Relaxed structures: HfC

In HfC, one Hf atom in 16 was replaced by Sc, Y or Zr. All runs used one cell of 32 atoms, in which the atoms and the lattice relaxed.

Sc substituting for Hf in HfC (Fm-3m), 1 in 16, relaxed in LDA (VASP):
{"group": "Im-3m", "cell": {"a": 9.156}, "sites": [["C", "8c", 0.25, 0.25, 0.25], ["C", "12d", 0, 0.25, 0.5], ["C", "12e", 0, 0, 0.2519], ["Hf", "6b", 0, 0, 0.5], ["Hf", "24h", 0, 0.2495, 0.2495], ["Sc", "2a", 0, 0, 0]]}

Y substituting for Hf in HfC (Fm-3m), 1 in 16, relaxed in LDA (VASP):
{"group": "Im-3m", "cell": {"a": 9.2}, "sites": [["C", "8c", 0.25, 0.25, 0.25], ["C", "12d", 0, 0.25, 0.5], ["C", "12e", 0, 0, 0.2572], ["Hf", "6b", 0, 0, 0.5], ["Hf", "24h", 0, 0.2507, 0.2507], ["Y", "2a", 0, 0, 0]]}

Zr substituting for Hf in HfC (Fm-3m), 1 in 16, relaxed in LDA (VASP):
{"group": "Im-3m", "cell": {"a": 9.166}, "sites": [["C", "8c", 0.25, 0.25, 0.25], ["C", "12d", 0, 0.25, 0.5], ["C", "12e", 0, 0, 0.2515], ["Hf", "6b", 0, 0, 0.5], ["Hf", "24h", 0, 0.2502, 0.2502], ["Zr", "2a", 0, 0, 0]]}
